Tetragonal Ba2Al3GaTe8 from first principles

This crystal was built from BaAl2Te4 (P4/nbm) by replacing 25% of the Al by Ga in an ordered pattern.

HSE06: hybrid DFT (our DFT code), gave the structure
r2SCAN: meta-GGA DFT (our DFT code), relaxed for itself
PET-OMAD-S: machine-learned potential, relaxed for itself

Computing times, on virtual CPUs of a shared AMD EPYC server
Method | k-points | One run
HSE06 (our DFT code) | 3×3×4 | 61 s on 4 CPUs
r2SCAN (our DFT code) | 3×3×4 | 86 s on 1 CPU
r2SCAN+rVV10 (VASP) | 3×3×4 | not given
HISS (our DFT code) | 2×2×3 | 71 s on 2 CPUs
PET-OMAD-S | n/a | under 1 s on 1 CPU
One run is the wall time to compute the 14-atom cell from scratch, at fixed geometry with those k-points, plus any analysis of its bands, orbitals and charges, which differs between methods. Semilocal runs correct the energies, forces and stresses of HISS (our DFT code) for a coarse k-mesh, and a single run's time leaves them out.

Spin-orbit coupling is left out of the properties listed below, though the crystal holds Te.

Property | HSE06 | r2SCAN | PET-OMAD-S
Band gap (eV) | 2.03 | 1.69 | n/a
Formation energy (eV/atom) | −1.047 | −1.053 | −0.834
Volume per atom (Å³) | 35.68 | 35.95 | 33.82
Bulk modulus (GPa) | n/a | n/a | 24
Harmonic-mean electron mass (m_e) | n/a | 0.318 | n/a
Harmonic-mean hole mass (m_e) | n/a | 0.67 | n/a

In HSE06 the gap is direct. PBEsol in the program GPAW disagrees on the harmonic-mean hole mass, giving 0.30 m_e. N12 in the program VASP disagrees on the harmonic-mean hole mass, giving 0.32 m_e.

At 0 K, HSE06 finds no imaginary vibration at the zone centre.

data_Ba2Al3GaTe8
_symmetry_space_group_name_H-M 'P-42m'
_symmetry_Int_Tables_number 111
_cell_length_a 8.612
_cell_length_b 8.612
_cell_length_c 6.735
_cell_angle_alpha 90
_cell_angle_beta 90
_cell_angle_gamma 90
loop_
_atom_site_label
_atom_site_fract_x
_atom_site_fract_y
_atom_site_fract_z
Ga1 0 0 0
Al1 0.5 0.5 0
Al2 0 0 0.5
Al3 0.5 0.5 0.5
Te1 0.3339 0.6661 0.2502
Te2 0.1664 0.1664 0.2511
Ba1 0 0.5 0

Ba has 8 Te at 3.63 Å; Al has 4 Te at 2.63 Å; Ga has 4 Te at 2.64 Å.